Pb3C2Ge (Cmc21)

Pb3C2Ge was derived from Si3C2Ge (Cmc21; itself made from SiC by substitution) by replacing Si by Pb.

Method
VASP relaxed the cell in PBEsol, with PBE PAW potentials (C, Ge_d, Pb_d), a 520 eV cutoff, Gaussian smearing of 0.1 eV. A copy was also relaxed with the machine-learned potential PET-OMAD-S.

Computing times, on virtual CPUs of a shared server
Method | k-points | One run
PBEsol (VASP) | 9×6×9 | 2.9 min on 12 CPUs
TPSS (VASP) | 9×6×9 | 6.8 min on 6 CPUs
PET-OMAD-S | n/a | under 1 s on 1 CPU
One run is the wall time to compute the 12-atom cell from scratch, at fixed geometry with those k-points, plus any analysis of its bands, orbitals and charges, which differs between methods.

A machine-learned potential finds that this structure, once disturbed, distorts and gains at least 74 meV per atom. The density of states is a broadened average over interpolated bands, and can be 20% or more from the value at the Fermi level itself. The formation energy's elemental references include diamond-cubic C.

Properties
Method | Formation energy (eV/atom) | Volume per atom (Å³) | Density of states within 0.4 eV of E_F (states/eV per atom)
PBEsol | 1.185 | 21.79 | 0.36
PET-OMAD-S | 1.185 | 21.89 | n/a

It has no band gap in PBEsol, and the states at the Fermi level are mainly C p and Pb p. Local-orbital PBE in the program CP2K disagrees on the volume per atom, giving 23.59 Å³.

Stability
At 0 K, PET-OMAD-S finds it unstable, with imaginary vibration at the zone centre (down to 26i cm⁻¹). In PBEsol it is unstable against its elements.

Structure
{"space_group": "Cmc21 (No. 36)", "abc_angstrom": [3.647, 23.991, 5.978], "angles": [90, 90, 90], "sites": [["C", "4a", 0, 0.0939, 0.1218], ["C", "4a", 0, 0.4578, 0.1212], ["Pb", "4a", 0, 0.0902, 0.5038], ["Pb", "4a", 0, 0.4525, 0.4991], ["Pb", "4a", 0, 0.191, 0.0585], ["Ge", "4a", 0, 0.2053, 0.5707]]}